Relaxed structures: Y3RhPd2Ga3

In Y3RhPd2Ga3, a fraction x of the Pd atoms was replaced by Ag. Every composition used one cell of 9 atoms with 2 of these sites, and the atoms and the lattice relaxed.

Y3RhPd2Ga3 (P-62m), relaxed in r2SCAN (our DFT code):
{"group": "P-62m", "cell": {"a": 7.315, "c": 3.766}, "sites": [["Ga", "3g", 0, 0.2484, 0.5], ["Pd", "2d", "1/3", "2/3", 0.5], ["Rh", "1a", 0, 0, 0], ["Y", "3f", 0, 0.5956, 0]]}

Y3RhPd2Ga3 (P-62m), relaxed in PBEsol (our DFT code):
{"group": "P-62m", "cell": {"a": 7.252, "c": 3.732}, "sites": [["Ga", "3g", 0, 0.2502, 0.5], ["Pd", "2d", "1/3", "2/3", 0.5], ["Rh", "1a", 0, 0, 0], ["Y", "3f", 0, 0.5958, 0]]}

Y3RhPd2Ga3 (P-62m), relaxed in optPBE-vdW (VASP):
{"group": "P-62m", "cell": {"a": 7.381, "c": 3.786}, "sites": [["Ga", "3g", 0, 0.2513, 0.5], ["Pd", "2d", "1/3", "2/3", 0.5], ["Rh", "1a", 0, 0, 0], ["Y", "3f", 0, 0.5976, 0]]}

Y3RhPd2Ga3 (P-62m), relaxed in HSE06 (our DFT code):
{"group": "P-62m", "cell": {"a": 7.338, "c": 3.756}, "sites": [["Ga", "3g", 0, 0.2476, 0.5], ["Pd", "2d", "1/3", "2/3", 0.5], ["Rh", "1a", 0, 0, 0], ["Y", "3f", 0, 0.5956, 0]]}

Y3RhAgPdGa3 (P-6), relaxed in PBEsol (our DFT code):
{"group": "P-6", "cell": {"a": 7.285, "c": 3.78}, "sites": [["Ag", "1f", "2/3", "1/3", 0.5], ["Ga", "3k", 0.0021, 0.2487, 0.5], ["Pd", "1d", "1/3", "2/3", 0.5], ["Rh", "1a", 0, 0, 0], ["Y", "3j", 0.0096, 0.6014, 0]]}

Y3RhAgPdGa3 (P-6), relaxed in optPBE-vdW (VASP):
{"group": "P-6", "cell": {"a": 7.441, "c": 3.807}, "sites": [["Ag", "1f", "2/3", "1/3", 0.5], ["Ga", "3k", 0.0012, 0.2512, 0.5], ["Pd", "1d", "1/3", "2/3", 0.5], ["Rh", "1a", 0, 0, 0], ["Y", "3j", 0.0102, 0.6059, 0]]}

Y3RhAgPdGa3 (P-6), relaxed in HSE06 (our DFT code):
{"group": "P-6", "cell": {"a": 7.411, "c": 3.768}, "sites": [["Ag", "1f", "2/3", "1/3", 0.5], ["Ga", "3k", 0.0003, 0.2486, 0.5], ["Pd", "1d", "1/3", "2/3", 0.5], ["Rh", "1a", 0, 0, 0], ["Y", "3j", 0.0114, 0.6059, 0]]}

Y3RhAg2Ga3 (P-62m), relaxed in PBEsol (our DFT code):
{"group": "P-62m", "cell": {"a": 7.077, "c": 4.112}, "sites": [["Ag", "2d", "1/3", "2/3", 0.5], ["Ga", "3g", 0, 0.2329, 0.5], ["Rh", "1a", 0, 0, 0], ["Y", "3f", 0, 0.5993, 0]]}
